Relaxed structures: SnGe2Si2

Biaxial strain was applied to SnGe2Si2 in the (100) plane. Positive strain is tensile. Indices refer to the conventional cell of the ordered crystal (Cm). The atoms and the rest of the lattice relaxed, so that the only stress is the imposed one.

SnGe2Si2 (Cm), -1% biaxial strain in the (100) plane, relaxed in PBEsol (GPAW):
{"group": "Cm", "cell": {"a": 13.454, "b": 4.022, "c": 9.86, "beta": 118.74}, "sites": [["Ge", "2a", 0.0049, 0, 0.7658], ["Ge", "2a", 0.109, 0.5, 0.9076], ["Ge", "2a", 0.4, 0, 0.0825], ["Ge", "2a", 0.4981, 0.5, 0.5149], ["Si", "2a", 0.0967, 0.5, 0.1434], ["Si", "2a", 0.1828, 0, 0.2791], ["Si", "2a", 0.3017, 0.5, 0.9461], ["Si", "2a", 0.3113, 0.5, 0.7157], ["Sn", "2a", 0.2034, 0, 0.5524], ["Sn", "2a", 0.392, 0, 0.3425]]}

SnGe2Si2 (Cm), -2% biaxial strain in the (100) plane, relaxed in PBEsol (GPAW):
{"group": "Cm", "cell": {"a": 13.46, "b": 3.982, "c": 9.76, "beta": 118.15}, "sites": [["Ge", "2a", 0.0047, 0, 0.7661], ["Ge", "2a", 0.1094, 0.5, 0.9073], ["Ge", "2a", 0.4004, 0, 0.0825], ["Ge", "2a", 0.4985, 0.5, 0.5147], ["Si", "2a", 0.0962, 0.5, 0.1434], ["Si", "2a", 0.1829, 0, 0.2789], ["Si", "2a", 0.3016, 0.5, 0.9464], ["Si", "2a", 0.312, 0.5, 0.7156], ["Sn", "2a", 0.2031, 0, 0.5527], ["Sn", "2a", 0.3911, 0, 0.3426]]}

SnGe2Si2 (Cm), -3% biaxial strain in the (100) plane, relaxed in PBEsol (GPAW):
{"group": "Cm", "cell": {"a": 13.473, "b": 3.941, "c": 9.66, "beta": 117.53}, "sites": [["Ge", "2a", 0.0045, 0, 0.7664], ["Ge", "2a", 0.1099, 0.5, 0.907], ["Ge", "2a", 0.4009, 0, 0.0823], ["Ge", "2a", 0.499, 0.5, 0.5145], ["Si", "2a", 0.0958, 0.5, 0.1435], ["Si", "2a", 0.183, 0, 0.2787], ["Si", "2a", 0.3014, 0.5, 0.9467], ["Si", "2a", 0.3127, 0.5, 0.7155], ["Sn", "2a", 0.2026, 0, 0.553], ["Sn", "2a", 0.3903, 0, 0.3425]]}

SnGe2Si2 (Cm), -3% biaxial strain in the (100) plane, other dimensions held, relaxed in PBEsol (GPAW):
{"group": "Cm", "cell": {"a": 13.357, "b": 3.941, "c": 9.66, "beta": 118.57}, "sites": [["Ge", "2a", 0.0049, 0, 0.7666], ["Ge", "2a", 0.1099, 0.5, 0.9076], ["Ge", "2a", 0.4006, 0, 0.0824], ["Ge", "2a", 0.4986, 0.5, 0.5151], ["Si", "2a", 0.0961, 0.5, 0.1432], ["Si", "2a", 0.1827, 0, 0.2786], ["Si", "2a", 0.3014, 0.5, 0.9464], ["Si", "2a", 0.3123, 0.5, 0.7157], ["Sn", "2a", 0.2027, 0, 0.5523], ["Sn", "2a", 0.3907, 0, 0.342]]}
